HfZr4CN4 (R-3m)

The starting structure is that of ZrN (Fm-3m), with 1/5 of the N replaced by C and 1/5 of the Zr replaced by Hf in one ordered arrangement.

How was it computed?
LDA: plane-wave DFT (VASP), gave the structure
MACE-MPA-0: machine-learned potential, relaxed for itself

Computing times, on virtual CPUs of a shared server
Method | k-points | One run
LDA (VASP) | 10×10×10 | 2.8 min on 2 CPUs
MACE-MPA-0 | n/a | under 1 s on 1 CPU
One run is the wall time to compute the 10-atom cell from scratch, at fixed geometry with those k-points, plus any analysis of its bands, orbitals and charges, which differs between methods.

The density of states is a broadened average over interpolated bands, and can be 20% or more from the value at the Fermi level itself. The formation energy's elemental references include diamond-cubic C.

Where are the atoms?
Trigonal, R-3m (No. 166, hexagonal axes), with a = 3.212 Å, c = 39.348 Å
C 3a (0, 0, 0)
N 6c (0, 0, 0.4015), 6c (0, 0, 0.1985)
Zr 6c (0, 0, 0.2997), 6c (0, 0, 0.1009)
Hf 3b (0, 0, 1/2)

What does the calculation predict?
Formation energy (eV/atom): LDA gives −1.957, MACE-MPA-0 gives −1.614
Volume per atom (Å³): LDA gives 11.72, MACE-MPA-0 gives 12.28
Bulk modulus (GPa): MACE-MPA-0 gives 262
Density of states at E_F (states/eV per atom): LDA gives 0.30

It has no band gap in LDA, and the states at the Fermi level are mainly Zr d.

What is known of its stability?
At 0 K, MACE-MPA-0 finds no imaginary vibration in a supercell of 40 atoms.